Orthorhombic KAuSe from first principles

KAuSe was modelled from KCuS (Pnma) by replacing Cu by Au, then replacing S by Se.

r2SCAN: meta-GGA DFT (our DFT code), gave the structure
G0W0@HSE06: many-body GW (VASP), at the r2SCAN geometry
PBEsol: plane-wave DFT (our DFT code), relaxed for itself

Computing times, on virtual CPUs of a shared AMD EPYC server
Method | k-points | One run
r2SCAN (our DFT code) | 3×4×4 | 77 s on 1 CPU
PBEsol (our DFT code) | 3×4×4 | 51 s on 1 CPU
r2SCAN+SOC (our DFT code) | 3×4×4 | 66 s on 4 CPUs
TASK (GPAW) | 3×4×4 | not given
HSE06 (our DFT code) | 2×3×2 | 67 s on 2 CPUs
HSE12 (VASP) | 2×3×2 | not given
G0W0@HSE06 (VASP) | 1×2×2 | not given
evGW0@r2SCAN (VASP) | 1×2×2 | not given
One run is the wall time to compute the 12-atom cell from scratch, at fixed geometry with those k-points, plus any analysis of its bands, orbitals and charges, which differs between methods.

The G0W0@HSE06 gap is rough, as its basis and k-mesh aren't fully converged.

The crystal is orthorhombic (Pnma). Its primitive cell in JSON:
{"lattice_angstrom": [[10.3458, 0.0, 0.0], [0.0, 6.3501, 0.0], [0.0, 0.0, 5.9717]], "species": ["Se", "Se", "Se", "Se", "K", "K", "K", "K", "Au", "Au", "Au", "Au"], "fractional": [[0.4141, 0.25, 0.7732], [0.5859, 0.75, 0.2268], [0.0859, 0.75, 0.2732], [0.9141, 0.25, 0.7268], [0.1761, 0.25, 0.4117], [0.8239, 0.75, 0.5883], [0.3239, 0.75, 0.9117], [0.6761, 0.25, 0.0883], [0.0, 0.0, 0.0], [0.5, 0.0, 0.5], [0.5, 0.5, 0.5], [0.0, 0.5, 0.0]]}

Property | Method and value
Band gap (eV) | r2SCAN gives 2.28, G0W0@HSE06 gives 3.45, PBEsol gives 1.86
Formation energy (eV/atom) | r2SCAN gives −0.838, PBEsol gives −0.669
Volume per atom (Å³) | r2SCAN gives 32.69, PBEsol gives 32.36
Bulk modulus (GPa) | PBEsol gives 9

In r2SCAN the gap is indirect; the valence edge is mainly Se p and Au d. The self-consistent evGW0@r2SCAN in the program VASP gives a band gap of 3.36 eV.

At 0 K, r2SCAN finds a vibration that is very soft or unstable.